Relaxed structures: Ti4In2CN

In Ti4In2CN, every Ti atom was replaced by Zr or Hf. Each began in the structure of Ti4In2CN, and the atoms and the lattice relaxed within its symmetry.

Zr4In2CN (P-3m1), held on the lattice of Ti4In2CN, relaxed in PBEsol (VASP):
{"group": "P-3m1", "cell": {"a": 3.094, "c": 13.879}, "sites": [["C", "1b", 0, 0, 0.5], ["In", "2d", "1/3", "2/3", 0.2487], ["N", "1a", 0, 0, 0], ["Zr", "2d", "1/3", "2/3", 0.5885], ["Zr", "2d", "1/3", "2/3", 0.9133]]}
